Relaxed structures: Zr4S7Se

Sheets with different numbers of layers were taken from layered Zr4S7Se, stacked as in the bulk. Each sheet stands free in vacuum, and its atoms and in-plane lattice relaxed.

Zr4S7Se (Cm), relaxed in HSE06+D3 (VASP):
{"group": "Cm", "cell": {"a": 12.138, "b": 7.348, "c": 8.787, "beta": 133.58}, "sites": [["S", "2a", 0.0503, 0.5, 0.8337], ["S", "2a", 0.4516, 0, 0.1655], ["S", "2a", 0.4531, 0.5, 0.1666], ["S", "4b", 0.2019, 0.2491, 0.6666], ["S", "4b", 0.3, 0.2498, 0.3336], ["Se", "2a", 0.0351, 0, 0.8339], ["Zr", "2a", 0.0003, 0.5, 0.4999], ["Zr", "2a", 0.0007, 0, 0.4979], ["Zr", "4b", 0.2525, 0.2515, 0.0011]]}

Zr4S7Se (Cm), relaxed in rVV10 (our DFT code):
{"group": "Cm", "cell": {"a": 11.79, "b": 7.433, "c": 8.723, "beta": 132.45}, "sites": [["S", "2a", 0.2112, 0.5, 0.1665], ["S", "2a", 0.2911, 0, 0.8334], ["S", "2a", 0.2919, 0.5, 0.8326], ["S", "4b", 0.0404, 0.2507, 0.3331], ["S", "4b", 0.4612, 0.2499, 0.6672], ["Se", "2a", 0.1956, 0, 0.1668], ["Zr", "2a", 0.0036, 0.5, 0.5022], ["Zr", "2a", 0.4992, 0.5, 0.5002], ["Zr", "4b", 0.2521, 0.2514, 0.9988]]}

Zr4S7Se (Cm), relaxed in r2SCAN+D3(BJ) (our DFT code):
{"group": "Cm", "cell": {"a": 11.809, "b": 7.369, "c": 8.69, "beta": 132.75}, "sites": [["S", "2a", 0.2131, 0.5, 0.1666], ["S", "2a", 0.2894, 0, 0.8336], ["S", "2a", 0.2899, 0.5, 0.8326], ["S", "4b", 0.0386, 0.2508, 0.3332], ["S", "4b", 0.463, 0.2501, 0.6671], ["Se", "2a", 0.1981, 0, 0.1666], ["Zr", "2a", 0.003, 0.5, 0.5022], ["Zr", "2a", 0.4999, 0.5, 0.5001], ["Zr", "4b", 0.2518, 0.2515, 0.9989]]}

Zr4S7Se (Cm), relaxed in LDA (CP2K):
{"group": "Cm", "cell": {"a": 11.405, "b": 7.198, "c": 8.444, "beta": 132.43}, "sites": [["S", "2a", 0.2078, 0.5, 0.1666], ["S", "2a", 0.2946, 0, 0.8334], ["S", "2a", 0.2952, 0.5, 0.8329], ["S", "4b", 0.0439, 0.2506, 0.3332], ["S", "4b", 0.4577, 0.2499, 0.667], ["Se", "2a", 0.1927, 0, 0.1669], ["Zr", "2a", 0.0036, 0.5, 0.5023], ["Zr", "2a", 0.4998, 0.5, 0.5002], ["Zr", "4b", 0.2516, 0.2516, 0.9987]]}

A sheet of Zr4S7Se (Cm), 1 layer, relaxed in HSE06+D3 (VASP):
12
Lattice="7.3597 0 0 -3.6798 6.3737 0 0 0 16.1048" pbc="T T F"
Se 2.758 5.842 6.514
S 0.92 2.653 6.71
S 4.596 2.653 6.71
S -0.922 5.844 6.71
Zr -0.922 1.605 8.147
Zr 2.758 1.592 8.134
Zr -2.751 4.773 8.147
Zr 0.907 4.773 8.147
S 0.911 0.526 9.567
S 4.605 0.526 9.567
S -0.922 3.717 9.578
S 2.758 3.725 9.567

A sheet of Zr4S7Se (Cm), 1 layer, relaxed in rVV10 (our DFT code):
12
Lattice="7.447 0 0 -3.7235 6.4493 0 0 0 16.1048" pbc="T T F"
Se 2.791 5.911 6.487
S 0.931 2.685 6.695
S 4.651 2.685 6.695
S -0.933 5.913 6.695
Zr 2.791 1.611 8.125
Zr -0.933 1.623 8.153
Zr -2.784 4.83 8.153
Zr 0.919 4.83 8.153
S 0.922 0.532 9.583
S 4.66 0.532 9.583
S -0.933 3.761 9.595
S 2.791 3.769 9.583

A sheet of Zr4S7Se (Cm), 1 layer, relaxed in r2SCAN+D3(BJ) (our DFT code):
12
Lattice="7.3905 0 0 -3.6952 6.4004 0 0 0 16.1048" pbc="T T F"
Se 2.77 5.866 6.516
S 0.924 2.665 6.711
S 4.615 2.665 6.711
S -0.926 5.869 6.711
Zr -0.926 1.611 8.148
Zr 2.77 1.599 8.132
Zr -2.763 4.793 8.148
Zr 0.912 4.793 8.148
S 0.915 0.528 9.567
S 4.625 0.528 9.567
S -0.926 3.733 9.577
S 2.77 3.741 9.567

A sheet of Zr4S7Se (Cm), 1 layer, relaxed in LDA (CP2K):
12
Lattice="7.2287 0 0 -3.6143 6.2602 0 0 0 16.1048" pbc="T T F"
Se 2.709 5.738 6.509
S 0.906 2.605 6.71
S 4.512 2.605 6.71
S -0.905 5.742 6.71
Zr -0.905 1.574 8.149
Zr 2.709 1.564 8.133
Zr -2.703 4.689 8.149
Zr 0.893 4.689 8.149
S 0.894 0.516 9.57
S 4.524 0.516 9.57
S -0.905 3.651 9.572
S 2.709 3.66 9.57

A sheet of Zr4S7Se (Cm), 2 layers, relaxed in HSE06+D3 (VASP):
24
Lattice="7.3536 -0.0002 0 -3.677 6.3687 0 0 0 22.0012" pbc="T T F"
Se 2.756 5.837 6.406
S 0.919 2.65 6.601
S 4.591 2.651 6.604
S -0.922 5.84 6.601
Zr -0.921 1.603 8.04
Zr 2.755 1.591 8.028
Zr -2.749 4.77 8.04
Zr 0.906 4.769 8.037
S 0.91 0.525 9.461
S 4.601 0.523 9.458
S -0.92 3.715 9.469
S 2.754 3.723 9.458
Se 4.591 2.651 12.528
S 0.914 2.651 12.712
S -0.924 5.835 12.712
S 2.753 5.835 12.713
Zr 0.914 4.774 14.132
Zr -0.912 1.583 14.153
Zr 2.741 1.583 14.152
Zr -2.763 4.787 14.153
S 0.915 0.528 15.586
S 4.591 0.533 15.571
S -0.928 3.71 15.571
S 2.757 3.709 15.571

A sheet of Zr4S7Se (Cm), 2 layers, relaxed in rVV10 (our DFT code):
24
Lattice="7.4432 -0.0001 0 -3.7217 6.4461 0 0 0 22.0012" pbc="T T F"
Se 2.79 5.908 6.477
S 0.931 2.681 6.687
S 4.647 2.683 6.691
S -0.934 5.912 6.687
Zr -0.931 1.621 8.145
Zr 2.788 1.61 8.122
Zr -2.783 4.829 8.145
Zr 0.918 4.827 8.142
S 0.921 0.531 9.584
S 4.658 0.528 9.578
S -0.93 3.76 9.588
S 2.786 3.77 9.578
Se 4.647 2.683 12.406
S 0.925 2.68 12.59
S -0.938 5.908 12.59
S 2.789 5.908 12.591
Zr 0.925 4.832 14.015
Zr -0.924 1.602 14.061
Zr 2.775 1.602 14.061
Zr -2.796 4.845 14.061
S 0.926 0.535 15.506
S 4.647 0.536 15.485
S -0.937 3.757 15.485
S 2.788 3.756 15.485

A sheet of Zr4S7Se (Cm), 2 layers, relaxed in r2SCAN+D3(BJ) (our DFT code):
24
Lattice="7.3827 0 0 -3.6914 6.3937 0 0 0 22.0012" pbc="T T F"
Se 2.768 5.861 6.503
S 0.924 2.659 6.699
S 4.609 2.661 6.703
S -0.927 5.864 6.699
Zr -0.924 1.609 8.139
Zr 2.766 1.597 8.125
Zr -2.76 4.789 8.139
Zr 0.91 4.788 8.133
S 0.913 0.527 9.562
S 4.62 0.523 9.556
S -0.922 3.73 9.566
S 2.763 3.739 9.556
Se 4.609 2.661 12.438
S 0.918 2.659 12.611
S -0.929 5.859 12.611
S 2.766 5.859 12.612
Zr 0.918 4.793 14.026
Zr -0.916 1.589 14.058
Zr 2.752 1.589 14.058
Zr -2.773 4.806 14.058
S 0.918 0.53 15.49
S 4.609 0.533 15.472
S -0.93 3.726 15.472
S 2.766 3.725 15.472

A sheet of Zr4S7Se (Cm), 2 layers, relaxed in LDA (CP2K):
24
Lattice="7.2197 -0.0001 0 -3.61 6.2526 0 0 0 22.0012" pbc="T T F"
Se 2.705 5.73 6.605
S 0.906 2.6 6.809
S 4.504 2.6 6.812
S -0.905 5.737 6.809
Zr -0.904 1.572 8.246
Zr 2.703 1.561 8.237
Zr -2.701 4.684 8.246
Zr 0.89 4.682 8.248
S 0.891 0.514 9.681
S 4.519 0.512 9.675
S -0.904 3.646 9.677
S 2.703 3.658 9.675
Se 4.508 2.603 12.323
S 0.898 2.6 12.493
S -0.909 5.73 12.493
S 2.706 5.731 12.495
Zr -0.895 1.554 13.95
Zr 2.692 1.554 13.949
Zr -2.712 4.701 13.95
Zr 0.898 4.687 13.913
S 0.899 0.519 15.38
S 4.508 0.519 15.363
S -0.907 3.645 15.364
S 2.703 3.644 15.363

A sheet of Zr4S7Se (Cm), 3 layers, relaxed in HSE06+D3 (VASP):
36
Lattice="7.3524 -0.0002 0 -3.6764 6.3677 0 0 0 27.8976" pbc="T T F"
Se 2.756 5.836 6.306
S 0.92 2.649 6.502
S 4.591 2.65 6.504
S -0.922 5.839 6.502
Zr -0.921 1.603 7.941
Zr 2.755 1.59 7.93
Zr -2.748 4.769 7.941
Zr 0.906 4.768 7.938
S 0.91 0.525 9.363
S 4.601 0.523 9.359
S -0.92 3.714 9.37
S 2.753 3.723 9.359
Se 4.591 2.651 12.421
S 0.913 2.651 12.605
S -0.924 5.833 12.605
S 2.752 5.834 12.608
Zr -0.912 1.583 14.046
Zr 2.741 1.582 14.043
Zr -2.762 4.786 14.046
Zr 0.914 4.773 14.027
S 0.916 0.529 15.476
S 4.589 0.534 15.461
S -0.929 3.709 15.465
S 2.757 3.707 15.461
Se 2.748 5.832 18.523
S 0.91 2.648 18.706
S 4.587 2.648 18.707
S -0.928 5.832 18.706
Zr 2.749 1.587 20.127
Zr 6.425 1.6 20.147
Zr 0.899 4.764 20.147
Zr 4.598 4.764 20.147
S 0.906 0.523 21.566
S 4.591 0.523 21.566
S -0.928 3.71 21.582
S 2.748 3.714 21.566

A sheet of Zr4S7Se (Cm), 3 layers, relaxed in rVV10 (our DFT code):
36
Lattice="7.4422 -0.0001 0 -3.7212 6.4453 0 0 0 27.8976" pbc="T T F"
Se 2.79 5.908 6.49
S 0.931 2.681 6.701
S 4.647 2.683 6.705
S -0.934 5.911 6.701
Zr 2.788 1.61 8.135
Zr -0.931 1.621 8.16
Zr -2.783 4.829 8.16
Zr 0.918 4.827 8.157
S 0.921 0.531 9.6
S 4.658 0.528 9.592
S -0.93 3.76 9.603
S 2.786 3.77 9.592
Se 4.648 2.683 12.399
S 0.924 2.681 12.582
S -0.937 5.905 12.582
S 2.788 5.907 12.587
Zr 0.924 4.831 14.01
Zr -0.924 1.603 14.054
Zr 2.774 1.602 14.051
Zr -2.794 4.844 14.054
S 0.928 0.536 15.499
S 4.644 0.539 15.478
S -0.937 3.756 15.486
S 2.788 3.752 15.478
Se 2.781 5.902 18.289
S 0.918 2.682 18.471
S 4.646 2.682 18.471
S -0.939 5.899 18.471
Zr 2.782 1.606 19.894
Zr 6.503 1.619 19.943
Zr 0.91 4.822 19.944
Zr 4.653 4.822 19.943
S 0.92 0.531 21.367
S 4.643 0.531 21.367
S -0.939 3.755 21.389
S 2.782 3.755 21.367

A sheet of Zr4S7Se (Cm), 3 layers, relaxed in r2SCAN+D3(BJ) (our DFT code):
36
Lattice="7.3797 -0.0001 0 -3.6899 6.3911 0 0 0 27.8976" pbc="T T F"
Se 2.768 5.859 6.506
S 0.924 2.658 6.702
S 4.608 2.66 6.706
S -0.926 5.862 6.702
Zr -0.924 1.608 8.143
Zr 2.765 1.596 8.129
Zr -2.759 4.787 8.143
Zr 0.91 4.786 8.137
S 0.913 0.527 9.567
S 4.619 0.523 9.56
S -0.921 3.729 9.57
S 2.762 3.738 9.56
Se 4.609 2.661 12.428
S 0.916 2.66 12.601
S -0.929 5.854 12.601
S 2.764 5.857 12.606
Zr -0.916 1.589 14.05
Zr 2.751 1.588 14.044
Zr -2.772 4.803 14.05
Zr 0.917 4.79 14.018
S 0.921 0.532 15.478
S 4.604 0.535 15.46
S -0.93 3.724 15.467
S 2.765 3.72 15.46
Se 2.758 5.853 18.33
S 0.912 2.659 18.502
S 4.606 2.659 18.503
S -0.931 5.851 18.502
Zr 2.759 1.593 19.917
Zr 6.448 1.606 19.95
Zr 0.902 4.782 19.951
Zr 4.615 4.781 19.95
S 0.912 0.526 21.365
S 4.605 0.526 21.365
S -0.931 3.723 21.383
S 2.758 3.725 21.365

A sheet of Zr4S7Se (Cm), 3 layers, relaxed in LDA (CP2K):
36
Lattice="7.2163 -0.0002 0 -3.6083 6.2498 0 0 0 27.8976" pbc="T T F"
Se 2.704 5.727 6.706
S 0.906 2.599 6.91
S 4.502 2.599 6.912
S -0.905 5.735 6.91
Zr -0.903 1.571 8.348
Zr 2.702 1.56 8.339
Zr -2.699 4.682 8.348
Zr 0.89 4.68 8.35
S 0.89 0.514 9.783
S 4.518 0.512 9.777
S -0.904 3.645 9.779
S 2.702 3.657 9.777
Se 4.506 2.602 12.421
S 0.897 2.601 12.593
S -0.907 5.726 12.593
S 2.703 5.727 12.597
Zr -0.894 1.555 14.047
Zr 2.69 1.553 14.049
Zr -2.709 4.698 14.047
Zr 0.897 4.684 14.019
S 0.9 0.519 15.483
S 4.504 0.522 15.468
S -0.908 3.642 15.475
S 2.704 3.639 15.468
Se 2.697 5.724 18.117
S 0.891 2.601 18.287
S 4.504 2.601 18.288
S -0.911 5.721 18.287
Zr 2.698 1.557 19.708
Zr 6.306 1.571 19.744
Zr 0.882 4.676 19.745
Zr 4.513 4.675 19.744
S 0.893 0.516 21.159
S 4.502 0.515 21.159
S -0.91 3.641 21.175
S 2.697 3.641 21.159
